Relaxed structures: Sn2SiGeO8

In Sn2SiGeO8, every Sn atom was replaced by Ti, Zr or Hf. Each began in the structure of Sn2SiGeO8, and the atoms and the lattice relaxed within its symmetry.

Sn2SiGeO8 (Imm2), relaxed in LAK (VASP):
{"group": "Imm2", "cell": {"a": 6.453, "b": 6.499, "c": 6.011}, "sites": [["Ge", "2a", 0, 0, 0.5025], ["O", "4c", 0.1844, 0.5, 0.4692], ["O", "4c", 0.1876, 0.5, 0.0298], ["O", "4d", 0, 0.1919, 0.7319], ["O", "4d", 0, 0.1977, 0.2663], ["Si", "2b", 0, 0.5, 0.2542], ["Sn", "2a", 0, 0, 0.999], ["Sn", "2b", 0, 0.5, 0.7498]]}

Ti2SiGeO8 (Imm2), relaxed in PBEsol (Quantum ESPRESSO):
{"group": "Imm2", "cell": {"a": 6.253, "b": 6.295, "c": 5.79}, "sites": [["Ge", "2a", 0, 0, 0.5037], ["O", "4c", 0.1894, 0.5, 0.019], ["O", "4c", 0.1895, 0.5, 0.4778], ["O", "4d", 0, 0.1968, 0.7435], ["O", "4d", 0, 0.2015, 0.2562], ["Si", "2b", 0, 0.5, 0.2526], ["Ti", "2a", 0, 0, 0.0023], ["Ti", "2b", 0, 0.5, 0.7484]]}

Ti2SiGeO8 (Imm2), relaxed in LAK (VASP):
{"group": "Imm2", "cell": {"a": 6.286, "b": 6.329, "c": 5.826}, "sites": [["Ge", "2a", 0, 0, 0.5029], ["O", "4c", 0.1885, 0.5, 0.4763], ["O", "4c", 0.1894, 0.5, 0.0211], ["O", "4d", 0, 0.1961, 0.7414], ["O", "4d", 0, 0.2005, 0.2579], ["Si", "2b", 0, 0.5, 0.2531], ["Ti", "2a", 0, 0, 0.0011], ["Ti", "2b", 0, 0.5, 0.7495]]}

Zr2SiGeO8 (Imm2), unstable to distortion according to a learned potential, relaxed in r2SCAN (VASP):
{"group": "Imm2", "cell": {"a": 6.449, "b": 6.528, "c": 6.117}, "sites": [["Ge", "2a", 0, 0, 0.5055], ["O", "4c", 0.1855, 0.5, 0.4622], ["O", "4c", 0.1866, 0.5, 0.034], ["O", "4d", 0, 0.1924, 0.7254], ["O", "4d", 0, 0.1977, 0.2712], ["Si", "2b", 0, 0.5, 0.2564], ["Zr", "2a", 0, 0, 0.0012], ["Zr", "2b", 0, 0.5, 0.7513]]}

Zr2SiGeO8 (Imm2), unstable to distortion according to a learned potential, relaxed in LAK (VASP):
{"group": "Imm2", "cell": {"a": 6.48, "b": 6.569, "c": 6.148}, "sites": [["Ge", "2a", 0, 0, 0.5061], ["O", "4c", 0.1849, 0.5, 0.4608], ["O", "4c", 0.1858, 0.5, 0.0349], ["O", "4d", 0, 0.1925, 0.725], ["O", "4d", 0, 0.1962, 0.2716], ["Si", "2b", 0, 0.5, 0.2567], ["Zr", "2a", 0, 0, 0.001], ["Zr", "2b", 0, 0.5, 0.7516]]}

Hf2SiGeO8 (Imm2), unstable to distortion according to a learned potential, relaxed in r2SCAN (VASP):
{"group": "Imm2", "cell": {"a": 6.426, "b": 6.498, "c": 6.041}, "sites": [["Ge", "2a", 0, 0, 0.5055], ["Hf", "2a", 0, 0, 0.0006], ["Hf", "2b", 0, 0.5, 0.7502], ["O", "4c", 0.1862, 0.5, 0.4659], ["O", "4c", 0.1877, 0.5, 0.0306], ["O", "4d", 0, 0.1929, 0.7292], ["O", "4d", 0, 0.1991, 0.268], ["Si", "2b", 0, 0.5, 0.2562]]}

Hf2SiGeO8 (Imm2), unstable to distortion according to a learned potential, relaxed in LAK (VASP):
{"group": "Imm2", "cell": {"a": 6.457, "b": 6.534, "c": 6.065}, "sites": [["Ge", "2a", 0, 0, 0.5055], ["Hf", "2a", 0, 0, 0], ["Hf", "2b", 0, 0.5, 0.7505], ["O", "4c", 0.1856, 0.5, 0.4652], ["O", "4c", 0.1871, 0.5, 0.0313], ["O", "4d", 0, 0.1929, 0.729], ["O", "4d", 0, 0.1979, 0.2681], ["Si", "2b", 0, 0.5, 0.2567]]}

Ti2SiGeO8 (Imm2), held on the lattice of Sn2SiGeO8, relaxed in r2SCAN (VASP):
{"group": "Imm2", "cell": {"a": 6.423, "b": 6.461, "c": 5.991}, "sites": [["Ge", "2a", 0, 0, 0.5043], ["O", "4c", 0.1857, 0.5, 0.0208], ["O", "4c", 0.1865, 0.5, 0.4763], ["O", "4d", 0, 0.1948, 0.742], ["O", "4d", 0, 0.1962, 0.2571], ["Si", "2b", 0, 0.5, 0.2537], ["Ti", "2a", 0, 0, 0.0005], ["Ti", "2b", 0, 0.5, 0.749]]}

Ti2SiGeO8 (Imm2), held on the lattice of Sn2SiGeO8, relaxed in PBEsol (Quantum ESPRESSO):
{"group": "Imm2", "cell": {"a": 6.44, "b": 6.472, "c": 6.001}, "sites": [["Ge", "2a", 0, 0, 0.5051], ["O", "4c", 0.1848, 0.5, 0.0196], ["O", "4c", 0.1862, 0.5, 0.4773], ["O", "4d", 0, 0.1948, 0.7437], ["O", "4d", 0, 0.196, 0.2555], ["Si", "2b", 0, 0.5, 0.2536], ["Ti", "2a", 0, 0, 0.0009], ["Ti", "2b", 0, 0.5, 0.7481]]}

Ti2SiGeO8 (Imm2), held on the lattice of Sn2SiGeO8, relaxed in LAK (VASP):
{"group": "Imm2", "cell": {"a": 6.453, "b": 6.499, "c": 6.011}, "sites": [["Ge", "2a", 0, 0, 0.5035], ["O", "4c", 0.1851, 0.5, 0.0219], ["O", "4c", 0.1857, 0.5, 0.4757], ["O", "4d", 0, 0.1944, 0.7415], ["O", "4d", 0, 0.1952, 0.2575], ["Si", "2b", 0, 0.5, 0.2544], ["Ti", "2a", 0, 0, 0.9995], ["Ti", "2b", 0, 0.5, 0.7496]]}
